Relaxed structures: BaLa2Co

Superlattices of BaLa2Co and BaLa2Fe were built with (0001) interfaces. Each has n planes of Co and then n of Fe, and n was varied. Indices refer to the conventional cell of the ordered crystal (R3m). Each stands free: its atoms and lattice relaxed, so the two kinds of layer share one in-plane lattice. The two pure crystals are given unstrained, in the same structure.

BaLa2Co (R3m), relaxed in r2SCAN+rVV10:
{"group": "R3m", "cell": {"a": 4.116, "c": 29.578}, "sites": [["Ba", "3a", 0, 0, 0.9993], ["Co", "3a", 0, 0, 0.8362], ["La", "3a", 0, 0, 0.2168], ["La", "3a", 0, 0, 0.454]]}

BaLa2Co (R3m), relaxed in HISS:
{"group": "R3m", "cell": {"a": 4.161, "c": 30.484}, "sites": [["Ba", "3a", 0, 0, 0.9999], ["Co", "3a", 0, 0, 0.8356], ["La", "3a", 0, 0, 0.2154], ["La", "3a", 0, 0, 0.4554]]}

BaLa2Co (R3m), relaxed in HSE06:
{"group": "R3m", "cell": {"a": 4.156, "c": 30.316}, "sites": [["Ba", "3a", 0, 0, 0.0001], ["Co", "3a", 0, 0, 0.1644], ["La", "3a", 0, 0, 0.5447], ["La", "3a", 0, 0, 0.7845]]}

Ba2La4FeCo (R3m), 1 + 1 superlattice, unstable to distortion according to a learned potential, relaxed in PBEsol:
{"group": "R3m", "cell": {"a": 4.05, "c": 57.492}, "sites": [["Ba", "3a", 0, 0, 0.5004], ["Ba", "3a", 0, 0, 0.9987], ["Co", "3a", 0, 0, 0.4178], ["Fe", "3a", 0, 0, 0.9191], ["La", "3a", 0, 0, 0.1087], ["La", "3a", 0, 0, 0.2269], ["La", "3a", 0, 0, 0.6087], ["La", "3a", 0, 0, 0.726]]}

Ba2La4FeCo (R3m), 1 + 1 superlattice, unstable to distortion according to a learned potential, relaxed in r2SCAN+rVV10:
{"group": "R3m", "cell": {"a": 4.124, "c": 57.795}, "sites": [["Ba", "3a", 0, 0, 0.4998], ["Ba", "3a", 0, 0, 0.9973], ["Co", "3a", 0, 0, 0.4167], ["Fe", "3a", 0, 0, 0.9228], ["La", "3a", 0, 0, 0.1076], ["La", "3a", 0, 0, 0.2284], ["La", "3a", 0, 0, 0.6085], ["La", "3a", 0, 0, 0.7253]]}

Ba2La4FeCo (R3m), 1 + 1 superlattice, unstable to distortion according to a learned potential, relaxed in HISS:
{"group": "R3m", "cell": {"a": 4.165, "c": 60.185}, "sites": [["Ba", "3a", 0, 0, 0.0006], ["Ba", "3a", 0, 0, 0.4992], ["Co", "3a", 0, 0, 0.5821], ["Fe", "3a", 0, 0, 0.0825], ["La", "3a", 0, 0, 0.2724], ["La", "3a", 0, 0, 0.3924], ["La", "3a", 0, 0, 0.7726], ["La", "3a", 0, 0, 0.8919]]}

Ba2La4FeCo (R3m), 1 + 1 superlattice, unstable to distortion according to a learned potential, relaxed in HSE06:
{"group": "R3m", "cell": {"a": 4.156, "c": 59.925}, "sites": [["Ba", "3a", 0, 0, 0.0006], ["Ba", "3a", 0, 0, 0.4993], ["Co", "3a", 0, 0, 0.5821], ["Fe", "3a", 0, 0, 0.0823], ["La", "3a", 0, 0, 0.2725], ["La", "3a", 0, 0, 0.3925], ["La", "3a", 0, 0, 0.7724], ["La", "3a", 0, 0, 0.8919]]}

Ba2La4FeCo (R3m), 2 + 2 superlattice, unstable to distortion according to a learned potential, relaxed in r2SCAN:
{"group": "R3m", "cell": {"a": 4.155, "c": 117.906}, "sites": [["Ba", "3a", 0, 0, 0.0015], ["Ba", "3a", 0, 0, 0.2505], ["Ba", "3a", 0, 0, 0.4992], ["Ba", "3a", 0, 0, 0.7503], ["Co", "3a", 0, 0, 0.292], ["Co", "3a", 0, 0, 0.5405], ["Fe", "3a", 0, 0, 0.0411], ["Fe", "3a", 0, 0, 0.7892], ["La", "3a", 0, 0, 0.1353], ["La", "3a", 0, 0, 0.1953], ["La", "3a", 0, 0, 0.3868], ["La", "3a", 0, 0, 0.4453], ["La", "3a", 0, 0, 0.6374], ["La", "3a", 0, 0, 0.6968], ["La", "3a", 0, 0, 0.8859], ["La", "3a", 0, 0, 0.9468]]}

Ba2La4FeCo (R3m), 2 + 2 superlattice, unstable to distortion according to a learned potential, relaxed in PBEsol:
{"group": "R3m", "cell": {"a": 4.049, "c": 115.029}, "sites": [["Ba", "3a", 0, 0, 0.0012], ["Ba", "3a", 0, 0, 0.2502], ["Ba", "3a", 0, 0, 0.4992], ["Ba", "3a", 0, 0, 0.7502], ["Co", "3a", 0, 0, 0.2917], ["Co", "3a", 0, 0, 0.5405], ["Fe", "3a", 0, 0, 0.0411], ["Fe", "3a", 0, 0, 0.79], ["La", "3a", 0, 0, 0.136], ["La", "3a", 0, 0, 0.195], ["La", "3a", 0, 0, 0.3871], ["La", "3a", 0, 0, 0.4451], ["La", "3a", 0, 0, 0.6376], ["La", "3a", 0, 0, 0.6962], ["La", "3a", 0, 0, 0.8865], ["La", "3a", 0, 0, 0.9461]]}

Ba2La4FeCo (R3m), 2 + 2 superlattice, unstable to distortion according to a learned potential, relaxed in r2SCAN+rVV10:
{"group": "R3m", "cell": {"a": 4.122, "c": 115.886}, "sites": [["Ba", "3a", 0, 0, 0.0017], ["Ba", "3a", 0, 0, 0.2506], ["Ba", "3a", 0, 0, 0.4991], ["Ba", "3a", 0, 0, 0.7504], ["Co", "3a", 0, 0, 0.2921], ["Co", "3a", 0, 0, 0.5404], ["Fe", "3a", 0, 0, 0.041], ["Fe", "3a", 0, 0, 0.7888], ["La", "3a", 0, 0, 0.1353], ["La", "3a", 0, 0, 0.195], ["La", "3a", 0, 0, 0.387], ["La", "3a", 0, 0, 0.445], ["La", "3a", 0, 0, 0.6378], ["La", "3a", 0, 0, 0.6966], ["La", "3a", 0, 0, 0.8862], ["La", "3a", 0, 0, 0.9467]]}

BaLa2Fe (R3m), unstable to distortion according to a learned potential, relaxed in PBEsol:
{"group": "R3m", "cell": {"a": 4.039, "c": 28.442}, "sites": [["Ba", "3a", 0, 0, 0.9988], ["Fe", "3a", 0, 0, 0.8372], ["La", "3a", 0, 0, 0.2176], ["La", "3a", 0, 0, 0.4527]]}

BaLa2Fe (R3m), unstable to distortion according to a learned potential, relaxed in r2SCAN+rVV10:
{"group": "R3m", "cell": {"a": 4.125, "c": 28.414}, "sites": [["Ba", "3a", 0, 0, 0.0025], ["Fe", "3a", 0, 0, 0.1611], ["La", "3a", 0, 0, 0.5467], ["La", "3a", 0, 0, 0.7834]]}

BaLa2Fe (R3m), unstable to distortion according to a learned potential, relaxed in HISS:
{"group": "R3m", "cell": {"a": 4.176, "c": 29.59}, "sites": [["Ba", "3a", 0, 0, 0.0008], ["Fe", "3a", 0, 0, 0.8349], ["La", "3a", 0, 0, 0.216], ["La", "3a", 0, 0, 0.4545]]}

BaLa2Fe (R3m), unstable to distortion according to a learned potential, relaxed in HSE06:
{"group": "R3m", "cell": {"a": 4.162, "c": 29.525}, "sites": [["Ba", "3a", 0, 0, 0.0006], ["Fe", "3a", 0, 0, 0.8352], ["La", "3a", 0, 0, 0.2156], ["La", "3a", 0, 0, 0.4549]]}
